Crystal record: K4PtNi (R-3m)

The starting structure is that of K2Pt (Fm-3m), with half of the Pt replaced by Ni in one ordered arrangement.

Structure relaxed by PBEsol in the program Quantum ESPRESSO. Relaxed separately: the machine-learned potential PET-OMat-S.

Computing times, on virtual CPUs of a shared server
Method | k-points | One run
PBEsol (Quantum ESPRESSO) | 8×8×8 | 5.4 min on 16 CPUs
PET-OMat-S | n/a | under 1 s on 1 CPU
One run is the wall time to compute the 6-atom cell from scratch, at fixed geometry with those k-points, plus any analysis of its bands, orbitals and charges, which differs between methods.

The density of states is a broadened average over interpolated bands, and can be 20% or more from the value at the Fermi level itself. The orbitals' densities at the program's own Fermi level add up to more than the PBEsol density of states. Two such values in three are over 10% too low, and some by half. The spins were started parallel, and another order may lie lower.

The crystal is trigonal (R-3m). Its primitive cell in JSON:
{"lattice_angstrom": [[2.644, 4.5795, 0.0], [-2.644, 4.5795, 0.0], [0.0, -3.053, 8.7065]], "species": ["K", "K", "K", "K", "Ni", "Pt"], "fractional": [[0.1223, 0.1223, 0.3668], [0.3725, 0.3725, 0.1176], [0.6275, 0.6275, 0.8824], [0.8777, 0.8777, 0.6332], [0.5, 0.5, 0.5], [0.0, 0.0, 0.0]]}

Formation energy (eV/atom): PBEsol gives 0.481, PET-OMat-S gives 0.348
Spin moment per atom (μB): PBEsol gives 0.01
Volume per atom (Å³): PBEsol gives 35.14, PET-OMat-S gives 38.42
Bulk modulus (GPa): PET-OMat-S gives 11
Density of states at E_F (states/eV per atom): PBEsol gives 0.66

It has no band gap in PBEsol, and the states at the Fermi level are mainly Ni d.

At 0 K, PET-OMat-S finds no imaginary vibration in a supercell of 24 atoms. In PBEsol it is unstable against its elements.